Relaxed structures: Hf2NiAl3

One point defect at a time was put into Hf2NiAl3: Ni vacancy; Al-on-Ni antisite. The perfect cell has 36 atoms. Its lattice was held, and the atoms relaxed.

Hf2NiAl3 (P63/mmc), relaxed in r2SCAN:
{"group": "P6_3/mmc", "cell": {"a": 5.221, "c": 8.164}, "sites": [["Al", "6h", 0.1667, 0.3335, 0.25], ["Hf", "4f", "1/3", "2/3", 0.5656], ["Ni", "2a", 0, 0, 0]]}

Hf2NiAl3 (P63/mmc), relaxed in PBEsol:
{"group": "P6_3/mmc", "cell": {"a": 5.211, "c": 8.092}, "sites": [["Al", "6h", 0.1669, 0.3338, 0.75], ["Hf", "4f", "1/3", "2/3", 0.0659], ["Ni", "2a", 0, 0, 0]]}

A neutral Ni vacancy in Hf2NiAl3 (P63/mmc), 36-atom cell, relaxed in r2SCAN:
{"group": "R-3", "cell": {"a": 9.043, "c": 24.491}, "sites": [["Al", "18f", 0.0001, 0.1662, 0.2496], ["Al", "18f", 0.0005, 0.8338, 0.4168], ["Al", "18f", 0.0005, 0.1684, 0.9168], ["Hf", "18f", 0.0006, 0.6621, 0.9778], ["Hf", "18f", 0.0007, 0.3313, 0.1447], ["Ni", "3b", 0, 0, 0.5], ["Ni", "6c", 0, 0, 0.1655], ["Ni", "6c", 0, 0, 0.3332]]}

A neutral Ni vacancy in Hf2NiAl3 (P63/mmc), 36-atom cell, relaxed in PBEsol:
{"group": "R-3", "cell": {"a": 9.026, "c": 24.275}, "sites": [["Al", "18f", 0.0001, 0.1664, 0.7505], ["Al", "18f", 0.0003, 0.1668, 0.4169], ["Al", "18f", 0.0005, 0.8321, 0.9172], ["Hf", "18f", 0.0006, 0.3391, 0.9778], ["Hf", "18f", 0.0008, 0.6702, 0.1444], ["Ni", "3b", 0, 0, 0.5], ["Ni", "6c", 0, 0, 0.1652], ["Ni", "6c", 0, 0, 0.3332]]}

A neutral Al-on-Ni antisite in Hf2NiAl3 (P63/mmc), 36-atom cell, relaxed in r2SCAN:
{"group": "R-3", "cell": {"a": 9.043, "c": 24.491}, "sites": [["Al", "3a", 0, 0, 0], ["Al", "18f", 0.0003, 0.1711, 0.9121], ["Al", "18f", 0.0011, 0.1666, 0.2501], ["Al", "18f", 0.0012, 0.8346, 0.4164], ["Hf", "18f", 0, 0.6669, 0.3115], ["Hf", "18f", 0.0005, 0.665, 0.1889], ["Ni", "3b", 0, 0, 0.5], ["Ni", "6c", 0, 0, 0.1671], ["Ni", "6c", 0, 0, 0.3332]]}

A neutral Al-on-Ni antisite in Hf2NiAl3 (P63/mmc), 36-atom cell, relaxed in PBEsol:
{"group": "R-3", "cell": {"a": 9.026, "c": 24.275}, "sites": [["Al", "3a", 0, 0, 0], ["Al", "18f", 0.0004, 0.829, 0.9118], ["Al", "18f", 0.0011, 0.8343, 0.2501], ["Al", "18f", 0.0012, 0.1668, 0.4164], ["Hf", "18f", 0.0001, 0.3332, 0.3114], ["Hf", "18f", 0.0007, 0.3358, 0.1891], ["Ni", "3b", 0, 0, 0.5], ["Ni", "6c", 0, 0, 0.1673], ["Ni", "6c", 0, 0, 0.3331]]}
